Relaxed structures: Al2PAs

Films of Al2PAs with (11-20) faces were cut to different thicknesses. Each has the bulk's composition, and bare surfaces. The in-plane lattice was held at the bulk's, and all atoms relaxed.

Al2PAs (P-6m2), relaxed in PBEsol:
{"group": "P-6m2", "cell": {"a": 3.636, "c": 5.908}, "sites": [["Al", "2i", "2/3", "1/3", 0.2416], ["As", "1d", "1/3", "2/3", 0.5], ["P", "1a", 0, 0, 0]]}

The (11-20) surface of Al2PAs (P-6m2), 5.5 Å film, relaxed in PBEsol:
12
Lattice="5.9077 0 0 0 6.2981 0 0 0 16.6402" pbc="T T F"
As 5.672 4.865 5.931
P 2.702 1.488 6.062
Al 4.22 3.099 6.743
Al 1.306 3.207 6.764
Al 2.58 0.749 8.32
As 5.707 1.727 8.32
P 2.795 4.533 8.32
Al 5.426 5.462 8.32
Al 4.22 3.099 9.897
Al 1.306 3.207 9.876
P 2.702 1.488 10.578
As 5.672 4.865 10.709

The (11-20) surface of Al2PAs (P-6m2), 5.5 Å film, relaxed in r2SCAN:
12
Lattice="5.8459 0 0 0 6.3481 0 0 0 16.6402" pbc="T T F"
As 5.612 4.89 5.937
P 2.678 1.516 6.065
Al 4.221 3.084 6.719
Al 1.331 3.267 6.743
Al 2.433 0.775 8.32
As 5.682 1.729 8.32
P 2.787 4.572 8.32
Al 5.26 5.499 8.32
Al 4.221 3.084 9.921
Al 1.331 3.267 9.897
P 2.678 1.516 10.575
As 5.612 4.89 10.703

The (11-20) surface of Al2PAs (P-6m2), 7.3 Å film, relaxed in PBEsol:
16
Lattice="5.9077 0 0 0 6.2981 0 0 0 18.4603" pbc="T T F"
As 0 4.724 5.74
P 2.954 1.575 5.936
Al 1.494 3.157 7.144
Al 4.413 3.157 7.144
Al 1.494 6.29 7.144
Al 4.413 6.29 7.144
P 2.954 4.724 8.346
As 0 1.575 8.492
As 0 4.724 9.968
P 2.954 1.574 10.114
Al 1.494 0.008 11.316
Al 4.413 0.008 11.316
Al 1.494 3.141 11.316
Al 4.413 3.141 11.316
P 2.954 4.724 12.524
As 0 1.575 12.72

The (11-20) surface of Al2PAs (P-6m2), 7.3 Å film, relaxed in r2SCAN:
16
Lattice="5.8459 0 0 0 6.3481 0 0 0 18.4603" pbc="T T F"
As 0 4.761 5.305
P 2.923 1.587 5.488
Al 1.475 3.176 6.684
Al 4.371 3.176 6.684
Al 1.475 6.346 6.684
Al 4.371 6.346 6.684
P 2.923 4.761 7.877
As 0 1.587 8.055
As 0 4.761 10.405
P 2.923 1.587 10.583
Al 1.475 0.002 11.776
Al 4.371 0.002 11.776
Al 1.475 3.172 11.776
Al 4.371 3.172 11.776
P 2.923 4.761 12.972
As 0 1.587 13.155

The (11-20) surface of Al2PAs (P-6m2), 9.1 Å film, relaxed in PBEsol:
20
Lattice="5.9077 0 0 0 6.2981 0 0 0 20.2803" pbc="T T F"
As 5.492 4.67 5.537
P 2.519 1.686 5.751
Al 4.528 2.61 6.26
Al 1.557 3.672 6.399
Al 4.942 5.303 7.866
Al 2.105 0.944 7.962
As 5.606 1.339 8.013
P 2.625 4.952 8.06
P 2.613 1.798 10.14
Al 4.887 2.237 10.14
Al 2.02 4.05 10.14
As 5.575 4.541 10.14
P 2.625 4.952 12.221
Al 2.105 0.944 12.319
As 5.606 1.339 12.267
Al 4.942 5.303 12.414
Al 1.557 3.672 13.881
Al 4.528 2.61 14.021
P 2.519 1.686 14.53
As 5.492 4.67 14.743

The (11-20) surface of Al2PAs (P-6m2), 9.1 Å film, relaxed in r2SCAN:
20
Lattice="5.8459 0 0 0 6.3481 0 0 0 20.2803" pbc="T T F"
As 5.418 4.656 5.556
P 2.484 1.752 5.764
Al 4.54 2.554 6.233
Al 1.614 3.788 6.349
Al 4.878 5.319 7.881
Al 2.06 0.983 7.967
As 5.519 1.289 8.022
P 2.575 5.048 8.066
P 2.566 1.857 10.14
Al 4.836 2.217 10.14
Al 1.997 4.109 10.14
As 5.496 4.516 10.14
P 2.575 5.048 12.215
Al 2.06 0.983 12.314
As 5.519 1.289 12.258
Al 4.878 5.319 12.4
Al 1.614 3.788 13.932
Al 4.54 2.554 14.047
P 2.484 1.752 14.516
As 5.418 4.656 14.725

The (11-20) surface of Al2PAs (P-6m2), 10.9 Å film, relaxed in PBEsol:
24
Lattice="5.9077 0 0 0 6.2981 0 0 0 22.1004" pbc="T T F"
As 0 4.725 5.52
P 2.954 1.573 5.71
Al 1.495 3.155 6.919
Al 4.414 3.155 6.919
Al 1.495 6.292 6.923
Al 4.413 6.292 6.923
P 2.954 4.721 8.135
As 0.001 1.576 8.278
As 5.907 4.728 9.7
P 2.953 1.571 9.846
Al 1.498 3.149 11.045
Al 4.407 3.149 11.045
Al 1.498 0 11.055
Al 4.407 0 11.055
P 2.953 4.72 12.255
As 5.907 1.579 12.401
As 0.001 4.725 13.823
P 2.954 1.572 13.965
Al 1.495 0.006 15.181
Al 4.414 0.005 15.181
Al 1.495 3.143 15.177
Al 4.413 3.143 15.177
P 2.954 4.722 16.39
As 0 1.576 16.581
